Crystal record: Cr3Ir4 (I4/mmm)

Cr3Ir4 was derived from Cr3Rh4 (I4/mmm) by replacing Rh by Ir.

VASP relaxed the cell in r2SCAN, with PBE PAW potentials (Cr, Ir), a 450 eV cutoff, Gaussian smearing of 0.1 eV. A copy was also relaxed with PBEsol (VASP), the machine-learned potential PET-OMat-S and r2SCAN-L (VASP).

Computing times, on virtual CPUs of a shared Intel Xeon server
Method | k-points | One run
r2SCAN (VASP) | 13×13×13 | 5 min on 2 CPUs
PBEsol (VASP) | 13×13×13 | 1.8 min on 4 CPUs
r2SCAN-L (VASP) | 13×13×13 | 5.3 min on 1 CPU
PET-OMat-S | n/a | under 1 s on 1 CPU
One run is the wall time to compute the 7-atom cell from scratch, at fixed geometry with those k-points, plus any analysis of its bands, orbitals and charges, which differs between methods.

The properties listed below are for a state with no moment on Cr. r2SCAN-L is an orbital-free form of r2SCAN, which takes the density's Laplacian in place of the kinetic energy density. The density of states is a broadened average over interpolated bands, and can be 20% or more from the value at the Fermi level itself.

data_Cr3Ir4
_symmetry_space_group_name_H-M 'I4/mmm'
_symmetry_Int_Tables_number 139
_cell_length_a 2.671
_cell_length_b 2.671
_cell_length_c 25.83
_cell_angle_alpha 90
_cell_angle_beta 90
_cell_angle_gamma 90
loop_
_atom_site_label
_atom_site_fract_x
_atom_site_fract_y
_atom_site_fract_z
Cr1 0 0 0
Cr2 0 0 0.2852
Ir1 0 0 0.1486
Ir2 0 0 0.4324

Method | Formation energy (eV/atom) | Volume per atom (Å³) | Density of states at E_F (states/eV per atom)
r2SCAN | 0.055 | 13.16 | 0.90
PBEsol | −0.080 | 12.99 | 0.94
PET-OMat-S | −0.086 | 13.40 | n/a
r2SCAN-L | −0.030 | 13.32 | 1.00

It has no band gap in r2SCAN, and the states at the Fermi level are mainly Cr d and Ir d.

At 0 K, PET-OMat-S finds it unstable against strain. In r2SCAN it is unstable against its elements.